Relaxed structures: In2O3

In In2O3, a fraction x of the In atoms was replaced by Sc. Every composition used one cell of 15 atoms with 6 of these sites, and the atoms and the lattice relaxed.

Sc4In2O9 (Cm), relaxed in PBEsol:
{"group": "Cm", "cell": {"a": 13.523, "b": 3.203, "c": 8.056, "beta": 101.4}, "sites": [["In", "2a", 0.1311, 0.5, 0.4857], ["In", "2a", 0.3074, 0, 0.8597], ["O", "2a", 0.0025, 0.5, 0.0062], ["O", "2a", 0.0306, 0.5, 0.6654], ["O", "2a", 0.1247, 0, 0.2758], ["O", "2a", 0.1707, 0, 0.9702], ["O", "2a", 0.2144, 0, 0.6132], ["O", "2a", 0.2964, 0.5, 0.3708], ["O", "2a", 0.3266, 0.5, 0.0382], ["O", "2a", 0.3761, 0.5, 0.7161], ["O", "2a", 0.4665, 0, 0.3413], ["Sc", "2a", 0.0298, 0, 0.8232], ["Sc", "2a", 0.191, 0.5, 0.1396], ["Sc", "2a", 0.3645, 0, 0.51], ["Sc", "2a", 0.4675, 0.5, 0.1846]]}

Sc2O3 (C2/m), relaxed in PBEsol:
{"group": "C2/m", "cell": {"a": 13.156, "b": 3.179, "c": 7.959, "beta": 100.61}, "sites": [["O", "2b", 0, 0.5, 0], ["O", "4i", 0.0321, 0.5, 0.6581], ["O", "4i", 0.1265, 0, 0.2794], ["O", "4i", 0.1738, 0, 0.9651], ["O", "4i", 0.2088, 0, 0.6215], ["Sc", "4i", 0.0311, 0, 0.8158], ["Sc", "4i", 0.1356, 0.5, 0.486], ["Sc", "4i", 0.1917, 0.5, 0.1365]]}
